Relaxed structures: Sn2InSbSe5

Sheets with different numbers of (010) layers were taken from layered Sn2InSbSe5, stacked as in the bulk. Indices refer to the conventional cell of the ordered crystal (Cmc21). Each sheet stands free in vacuum, and its atoms and in-plane lattice relaxed.

Sn2InSbSe5 (Cmc21), relaxed in r2SCAN+rVV10:
{"group": "Cmc2_1", "cell": {"a": 4.06, "b": 18.188, "c": 13.337}, "sites": [["In", "4a", 0, 0.0476, 0.0005], ["Sb", "4a", 0, 0.2975, 0.4058], ["Se", "4a", 0, 0.0223, 0.6656], ["Se", "4a", 0, 0.1479, 0.4085], ["Se", "4a", 0, 0.1886, 0.0533], ["Se", "4a", 0, 0.2073, 0.7496], ["Se", "4a", 0, 0.4672, 0.3819], ["Sn", "4a", 0, 0.3631, 0.7632], ["Sn", "4a", 0, 0.3743, 0.1195]]}

A sheet of Sn2InSbSe5 (Cmc21), 1 layer, relaxed in rVV10:
18
Lattice="4.0906 0 0 0 13.1783 0 0 0 26.6367" pbc="T T F"
Se 2.045 2.213 6.753
Sn 0 4.082 7.267
Se 0 12.67 8.91
Sb 2.045 1.446 9.388
Se 0 3.565 9.981
In 0 12.443 11.558
Sn 2.045 4.774 12.114
Se 2.045 0.704 12.504
Se 0 10.186 12.907
Se 0 3.597 13.729
Se 2.045 7.293 14.133
Sn 2.045 11.363 14.523
In 0 5.854 15.079
Se 0 10.154 16.655
Sb 2.045 8.035 17.249
Se 0 6.081 17.727
Sn 0 10.671 19.37
Se 2.045 8.802 19.884

A sheet of Sn2InSbSe5 (Cmc21), 2 layers, relaxed in rVV10:
36
Lattice="4.1527 0 0 0 13.1695 0 0 0 35.9176" pbc="T T F"
Sn 0 3.363 6.487
Se 2.076 1.462 6.865
Se 0 3.91 9.123
Sb 2.076 1.755 9.529
Se 0 12.93 9.467
Sn 2.076 5.468 11.276
In 0 12.849 12.105
Se 0 4.09 12.658
Se 2.076 1.007 13.138
Se 2.076 7.64 13.461
Se 0 10.649 13.511
In 0 6.204 14.295
Sn 2.076 11.869 15.081
Sn 2.076 3.23 16.019
Se 0 1.145 16.211
Se 0 5.538 16.833
Sb 2.076 7.81 17.054
Se 0 9.763 17.077
Se 2.076 3.179 18.84
Sb 0 1.225 18.863
Se 2.076 12.123 19.085
Se 2.076 7.729 19.706
Sn 0 9.815 19.898
Sn 0 5.285 20.836
In 2.076 12.788 21.623
Se 2.076 4.064 22.407
Se 0 1.055 22.456
Se 0 7.592 22.78
Se 2.076 10.675 23.259
In 2.076 6.264 23.813
Sn 0 12.053 24.641
Sb 0 8.339 26.388
Se 2.076 6.345 26.45
Se 2.076 10.495 26.795
Se 0 8.047 29.052
Sn 2.076 9.947 29.431

A sheet of Sn2InSbSe5 (Cmc21), 2 layers, relaxed in r2SCAN+rVV10:
36
Lattice="4.0584 0 0 0 13.0724 0 0 0 35.9176" pbc="T T F"
Sn 0 3.168 6.467
Se 2.029 1.357 7.03
Se 0 3.891 8.997
Sb 2.029 1.878 9.599
Se 0 12.959 9.624
Sn 2.029 5.557 11.278
In 0 12.86 12.187
Se 0 4.123 12.53
Se 2.029 1.003 13.305
Se 2.029 7.457 13.489
Se 0 10.644 13.498
In 0 6.037 14.325
Sn 2.029 11.783 15.061
Sn 2.029 3.166 16.118
Se 0 1.128 16.317
Se 0 5.478 16.828
Sb 2.029 7.732 17.013
Se 0 9.644 17.06
Sb 0 1.196 18.904
Se 2.029 3.108 18.857
Se 2.029 12.014 19.09
Se 2.029 7.664 19.601
Sn 0 9.702 19.8
Sn 0 5.247 20.856
In 2.029 12.574 21.593
Se 0 0.921 22.429
Se 2.029 4.108 22.42
Se 0 7.539 22.612
Se 2.029 10.659 23.387
In 2.029 6.324 23.73
Sn 0 12.093 24.64
Se 2.029 6.423 26.294
Sb 0 8.414 26.318
Se 2.029 10.427 26.92
Se 0 7.893 28.888
Sn 2.029 9.704 29.451
